Computed properties of Co5Ir (P4/mmm)

Co5Ir was modelled from Fe5Ir (P4/mmm) by replacing Fe by Co.

The geometry is from PBEsol (VASP, 500 eV cutoff) under symmetry constraints. Values from the machine-learned potential MACE-MPA-0 follow a separate relaxation.

Computing times, on virtual CPUs of a shared Intel Xeon server
Method | k-points | One run
PBEsol (VASP) | 13×13×4 | not given
SCAN (GPAW) | 13×13×4 | 7.2 min on 8 CPUs
OFR2 (VASP) | 13×13×4 | not given
MACE-MPA-0 | n/a | under 1 s on 1 CPU
PBEsol+DMFT (w2dynamics) | 20×20×6 | not given
One run is the wall time to compute the 6-atom cell from scratch, at fixed geometry with those k-points, plus any analysis of its bands, orbitals and charges, which differs between methods. DMFT's k-points and times are for primitive cells, which can have fewer atoms, and one run covers its bands and all the iterations of its loop.

The cell's proportions changed by 29% as it relaxed. The anisotropy is the energy with the spins across an axis, as a mean over such directions, less that with them along it. Here that axis is the crystal's main axis of symmetry. It is the spin-orbit part alone, with no dipolar or shape energy, for a perfectly ordered crystal at 0 K, from the magnetic force theorem on a finer k-mesh than the one listed (in the first method, 25×25×6). In tests on 17 metals, PBEsol gave the measured sign for 16, but came within a factor of two for only 10. Bulk Co5Ir was computed with parallel spins. At its relaxed geometry under PBEsol, the lower of two antiparallel starts ends within 15 meV per magnetic atom, so the true order is left open.

The crystal is tetragonal (P4/mmm). Its primitive cell in JSON:
{"lattice_angstrom": [[2.547, 0.0, 0.0], [0.0, 2.547, 0.0], [0.0, 0.0, 10.2459]], "species": ["Co", "Co", "Co", "Co", "Co", "Ir"], "fractional": [[0.0, 0.0, 0.0], [0.0, 0.0, 0.3206], [0.0, 0.0, 0.6794], [0.5, 0.5, 0.1603], [0.5, 0.5, 0.8397], [0.5, 0.5, 0.5]]}

At 0 K, MACE-MPA-0 finds no imaginary vibration at the zone centre. In PBEsol it is unstable against its elements.

Method | Formation energy (eV/atom) | Spin moment per atom (μB) | Volume per atom (Å³) | Magnetocrystalline anisotropy (positive for an easy axis), in meV/atom
PBEsol | 0.066 | 1.26 | 11.08 | −0.189
MACE-MPA-0 | 0.060 | n/a | 11.65 | n/a

It has no band gap in PBEsol, and the states at the Fermi level are mainly Co d. With levels on about a quarter more k-points along each axis than its usual fine mesh, PBEsol gives a magnetocrystalline anisotropy (positive for an easy axis) of −0.164 meV/atom. LDA in the program GPAW disagrees on the magnetocrystalline anisotropy (positive for an easy axis), giving −0.299 meV/atom. Dynamical mean-field theory (PBEsol+DMFT in w2dynamics; U = 7.3 eV and J = 0.88 eV on Co d) describes the paramagnet at 600 K. Such results depend on U and J. The paramagnet is a Fermi liquid. It has a mass enhancement of 2.1 and unscreened d moments of up to 0.8 μB.